Sc2Zn2Sn (P4/mbm)

The starting structure is a calculated one from the Alexandria database (agm002184106).

r2SCAN: meta-GGA DFT (our DFT code), gave the structure
HSE06: hybrid DFT (our DFT code), at the r2SCAN geometry
PBEsol: plane-wave DFT (our DFT code), relaxed for itself
PET-MAD-S 1.6: machine-learned potential, relaxed for itself

Computing times, on virtual CPUs of a shared AMD EPYC server
Method | k-points | One run
r2SCAN (our DFT code) | 5×5×7 | 44 s on 1 CPU
r2SCAN (VASP) | 5×5×7 | not given
PBEsol (our DFT code) | 5×5×7 | 29 s on 1 CPU
v2-sregTM (VASP) | 5×5×7 | not given
r2SCAN+SOC (our DFT code) | 5×5×7 | 94 s on 2 CPUs
HSE06 (our DFT code) | 5×5×7 | 47 s on 6 CPUs
PET-MAD-S 1.6 | n/a | under 1 s on 1 CPU
One run is the wall time to compute the 10-atom cell from scratch, at fixed geometry with those k-points, plus any analysis of its bands, orbitals and charges, which differs between methods.

HSE06 tends to make a metal's bands too wide and its moments too large, so a GGA is often nearer to measurement. The density of states is a broadened average over interpolated bands, and can be 20% or more from the value at the Fermi level itself.

The crystal is tetragonal (P4/mbm). Its primitive cell in POSCAR format:
Sc2Zn2Sn
1.0
6.8019 0 0
0 6.8019 0
0 0 4.2122
Sc Zn Sn
4 4 2
Direct
0.168 0.668 0
0.832 0.332 0
0.332 0.168 0
0.668 0.832 0
0.3751 0.8751 0.5
0.6249 0.1249 0.5
0.1249 0.3751 0.5
0.8751 0.6249 0.5
0 0 0.5
0.5 0.5 0.5

Property | Method and value
Formation energy (eV/atom) | r2SCAN gives −0.508, PBEsol gives −0.486, PET-MAD-S 1.6 gives −0.499
Volume per atom (Å³) | r2SCAN gives 19.49, PBEsol gives 18.99, PET-MAD-S 1.6 gives 19.56
Bulk modulus (GPa) | PBEsol gives 85
Density of states at E_F (states/eV per atom) | r2SCAN gives 0.43, HSE06 gives 0.32, PBEsol gives 0.51
Shear modulus (GPa) | PBEsol gives 55
Debye temperature from elasticity (K) | PBEsol gives 377
Highest phonon at Γ (cm⁻¹) | PBEsol gives 261, PET-MAD-S 1.6 gives 243

It has no band gap in r2SCAN, and the states at the Fermi level are mainly Sc d. It has none in HSE06 either. With 6×6×10 k-points in place of 5×5×7, r2SCAN gives a density of states at E_F of 0.37 states/eV per atom.

At 0 K, PBEsol finds no imaginary vibration at the zone centre, though PET-MAD-S 1.6 finds it unstable, with imaginary vibration in a supercell of 80 atoms (down to 51i cm⁻¹).